Computed properties of Ta2V4C3N3 (P3m1)

Ta2V4C3N3 was derived from Ta2Nb4C3N3 (P3m1; itself made from NbN by substitution) by replacing Nb by V.

r2SCAN: meta-GGA DFT, gave the structure
HSE06: hybrid DFT, relaxed for itself

Computing times, on virtual CPUs of a shared AMD EPYC server
Method | k-points | One run
r2SCAN | 12×12×2 | 75 s on 1 CPU
r2SCAN+SOC | 12×12×2 | 2.1 min on 1 CPU
HSE06 | 11×11×2 | 69 s on 4 CPUs
One run is the wall time to compute the 12-atom cell from scratch, at fixed geometry with those k-points, plus any analysis of its bands, orbitals and charges, which differs between methods.

The formation energy's elemental references include diamond-cubic C. The resistivity is only the part that phonons cause in a perfect, ordered crystal, by the Boltzmann equation with harmonic phonons and no thermal expansion. In tests, half of 74 compounds measured 1.1 to 2 times r2SCAN's value, or 1.2 to 2.1 times PBEsol's, in part from their defects. A quarter measured more, carbides often several times as much, and a few about a third less than was computed. Spin-orbit coupling is left out, and can matter with Ta: in tests with Ta, W, Re, Ir and Pt, leaving it out put the resistivity 4 to 36% low. With a mean free path under about 3 nm a real metal's resistivity begins to saturate. That is left out, and may be why PBEsol puts titanium's and vanadium's about 25% high. Vanadium's is 60% high in r2SCAN, which makes its coupling too strong. The mean over directions is the inverse of the mean conductivity, and is near a polycrystal's value. HSE06 tends to make a metal's bands too wide and its moments too large, so a GGA is often nearer to measurement.

Method | Formation energy (eV/atom) | Volume per atom (Å³) | Resistivity from phonons at 300 K (mean over directions), in μΩ cm
r2SCAN | −0.825 | 9.48 | 66.9
HSE06 | −0.770 | 9.29 | n/a

It has no band gap in r2SCAN, and the states at the Fermi level are mainly V d and Ta d. It has none in HSE06 either. PBEsol in a DFT program disagrees on the resistivity from phonons at 300 K (mean over directions), giving 49.0 μΩ cm.

At 0 K, r2SCAN finds no imaginary vibration in a supercell of 600 atoms.

Trigonal, P3m1 (No. 156), with a = 2.904 Å, c = 15.568 Å
C 1a (0, 0, 0.0024), 1a (0, 0, 0.5042), 1a (0, 0, 0.6628)
N 1a (0, 0, 0.1648), 1a (0, 0, 0.3249), 1a (0, 0, 0.8409)
V 1c (2/3, 1/3, 0.2437), 1b (1/3, 2/3, 0.0800), 1c (2/3, 1/3, 0.5837), 1c (2/3, 1/3, 0.9247)
Ta 1b (1/3, 2/3, 0.4180), 1b (1/3, 2/3, 0.7497)